Crystal record: Ba3Cd4Au4 (Immm)

This crystal was built from Ba3Mg4Au4 (Immm) by replacing Mg by Cd.

We optimised the atoms and lattice with plane-wave r2SCAN in VASP, keeping the symmetry. For comparison we relaxed it with PBEsol (GPAW) and the machine-learned potential SevenNet-0.

Computing times, on virtual CPUs of a shared Intel Xeon server
Method | k-points | One run
r2SCAN (VASP) | 7×7×7 | not given
r2SCAN (GPAW) | 7×7×7 | 19 min on 8 CPUs
PBEsol (GPAW) | 7×7×7 | 7.6 min on 8 CPUs
SevenNet-0 | n/a | under 1 s on 1 CPU
One run is the wall time to compute the 11-atom cell from scratch, at fixed geometry with those k-points, plus any analysis of its bands, orbitals and charges, which differs between methods.

The density of states is a broadened average over interpolated bands, and can be 20% or more from the value at the Fermi level itself.

data_Ba3Cd4Au4
_symmetry_space_group_name_H-M 'Immm'
_symmetry_Int_Tables_number 71
_cell_length_a 4.64
_cell_length_b 8.209
_cell_length_c 15.769
_cell_angle_alpha 90
_cell_angle_beta 90
_cell_angle_gamma 90
loop_
_atom_site_label
_atom_site_fract_x
_atom_site_fract_y
_atom_site_fract_z
Cd1 0 0.3099 0.3262
Ba1 0 0 0
Ba2 0 0.5 0.1246
Au1 0 0.1957 0.5
Au2 0 0 0.2214

Property | r2SCAN | PBEsol | SevenNet-0
Formation energy (eV/atom) | −0.614 | −0.534 | −0.584
Volume per atom (Å³) | 27.30 | 26.20 | 28.37
Bulk modulus (GPa) | n/a | n/a | 40
Density of states within 0.4 eV of E_F (states/eV per atom) | 0.49 | 0.51 | n/a

It has no band gap in r2SCAN.

At 0 K, SevenNet-0 finds a vibration that is very soft or unstable.